Relaxed structures: IrCuAl2

In IrCuAl2, every Al atom was replaced by Ga or In. Each began in the structure of IrCuAl2, and the atoms and the lattice relaxed within its symmetry.

IrCuAl2 (P4/mmm), relaxed in optB88-vdW (VASP):
{"group": "P4/mmm", "cell": {"a": 2.999, "c": 6.018}, "sites": [["Al", "2g", 0, 0, 0.2456], ["Cu", "1c", 0.5, 0.5, 0], ["Ir", "1d", 0.5, 0.5, 0.5]]}

IrCuAl2 (P4/mmm), relaxed in r2SCAN+SOC (our DFT code):
{"group": "P4/mmm", "cell": {"a": 2.965, "c": 5.988}, "sites": [["Al", "2g", 0, 0, 0.2455], ["Cu", "1c", 0.5, 0.5, 0], ["Ir", "1d", 0.5, 0.5, 0.5]]}

IrCuGa2 (P4/mmm), unstable to distortion according to a learned potential, relaxed in PBEsol (our DFT code):
{"group": "P4/mmm", "cell": {"a": 3.061, "c": 5.743}, "sites": [["Cu", "1c", 0.5, 0.5, 0], ["Ga", "2g", 0, 0, 0.2403], ["Ir", "1d", 0.5, 0.5, 0.5]]}

IrCuGa2 (P4/mmm), unstable to distortion according to a learned potential, relaxed in optB88-vdW (VASP) (doubtful: it relaxed to a cell whose proportions differ from the given one's by over 8%):
{"group": "P4/mmm", "cell": {"a": 3.199, "c": 5.543}, "sites": [["Cu", "1c", 0.5, 0.5, 0], ["Ga", "2g", 0, 0, 0.2429], ["Ir", "1d", 0.5, 0.5, 0.5]]}

IrCuGa2 (P4/mmm), unstable to distortion according to a learned potential, relaxed in r2SCAN+SOC (our DFT code):
{"group": "P4/mmm", "cell": {"a": 3.067, "c": 5.761}, "sites": [["Cu", "1c", 0.5, 0.5, 0], ["Ga", "2g", 0, 0, 0.2404], ["Ir", "1d", 0.5, 0.5, 0.5]]}

IrCuIn2 (P4/mmm), unstable to distortion according to a learned potential, relaxed in PBEsol (our DFT code):
{"group": "P4/mmm", "cell": {"a": 3.348, "c": 5.902}, "sites": [["Cu", "1c", 0.5, 0.5, 0], ["In", "2g", 0, 0, 0.2466], ["Ir", "1d", 0.5, 0.5, 0.5]]}

IrCuIn2 (P4/mmm), unstable to distortion according to a learned potential, relaxed in optB88-vdW (VASP):
{"group": "P4/mmm", "cell": {"a": 3.423, "c": 5.934}, "sites": [["Cu", "1c", 0.5, 0.5, 0], ["In", "2g", 0, 0, 0.2473], ["Ir", "1d", 0.5, 0.5, 0.5]]}

IrCuIn2 (P4/mmm), unstable to distortion according to a learned potential, relaxed in r2SCAN+SOC (our DFT code):
{"group": "P4/mmm", "cell": {"a": 3.365, "c": 5.937}, "sites": [["Cu", "1c", 0.5, 0.5, 0], ["In", "2g", 0, 0, 0.247], ["Ir", "1d", 0.5, 0.5, 0.5]]}

IrCuGa2 (P4/mmm), held on the lattice of IrCuAl2, relaxed in r2SCAN (our DFT code):
{"group": "P4/mmm", "cell": {"a": 2.966, "c": 5.988}, "sites": [["Cu", "1c", 0.5, 0.5, 0], ["Ga", "2g", 0, 0, 0.2415], ["Ir", "1d", 0.5, 0.5, 0.5]]}

IrCuGa2 (P4/mmm), held on the lattice of IrCuAl2, relaxed in PBEsol (our DFT code):
{"group": "P4/mmm", "cell": {"a": 2.963, "c": 5.979}, "sites": [["Cu", "1c", 0.5, 0.5, 0], ["Ga", "2g", 0, 0, 0.2415], ["Ir", "1d", 0.5, 0.5, 0.5]]}

IrCuGa2 (P4/mmm), held on the lattice of IrCuAl2, relaxed in optB88-vdW (VASP):
{"group": "P4/mmm", "cell": {"a": 2.999, "c": 6.018}, "sites": [["Cu", "1c", 0.5, 0.5, 0], ["Ga", "2g", 0, 0, 0.2418], ["Ir", "1d", 0.5, 0.5, 0.5]]}

IrCuGa2 (P4/mmm), held on the lattice of IrCuAl2, relaxed in r2SCAN+SOC (our DFT code):
{"group": "P4/mmm", "cell": {"a": 2.965, "c": 5.988}, "sites": [["Cu", "1c", 0.5, 0.5, 0], ["Ga", "2g", 0, 0, 0.2412], ["Ir", "1d", 0.5, 0.5, 0.5]]}
